Relaxed structures: HfTiSe4

In a sheet of HfTiSe4, every Hf atom was replaced by Zr, Mo or Sn. Each began in the structure of HfTiSe4, and the atoms and the in-plane lattice relaxed within its symmetry.

A sheet of HfTiSe4, relaxed in PBEsol (GPAW):
6
Lattice="6.2298 0 0 0 3.5967 0 0 0 16.174" pbc="T T F"
Se 2.139 0 6.548
Se 5.128 1.798 6.501
Hf 0 0 8.087
Ti 3.115 1.798 8.087
Se 4.091 0 9.626
Se 1.102 1.798 9.673

A sheet of ZrTiSe4, relaxed in PBEsol (GPAW):
6
Lattice="6.2481 0 0 0 3.6053 0 0 0 16.2006" pbc="T T F"
Se 5.128 1.803 6.508
Se 2.158 0 6.56
Zr 0 0 8.1
Ti 3.124 1.803 8.1
Se 4.09 0 9.641
Se 1.12 1.803 9.692

A sheet of MoTiSe4, unstable to distortion according to a learned potential, relaxed in PBEsol (GPAW):
6
Lattice="5.7766 0 0 0 3.3561 0 0 0 16.1578" pbc="T T F"
Se 1.942 0 6.448
Se 4.804 1.678 6.442
Mo 0 0 8.079
Ti 2.888 1.678 8.079
Se 3.835 0 9.71
Se 0.973 1.678 9.716

A sheet of MoTiSe4, held on the lattice of HfTiSe4, spin-polarized, relaxed in PBEsol (GPAW):
6
Lattice="6.2301 0 0 0 3.5969 0 0 0 16.174" pbc="T T F"
Se 2.082 0 6.571
Se 5.197 1.798 6.554
Mo 0 0 8.087
Ti 3.115 1.798 8.087
Se 4.148 0 9.603
Se 1.033 1.798 9.62
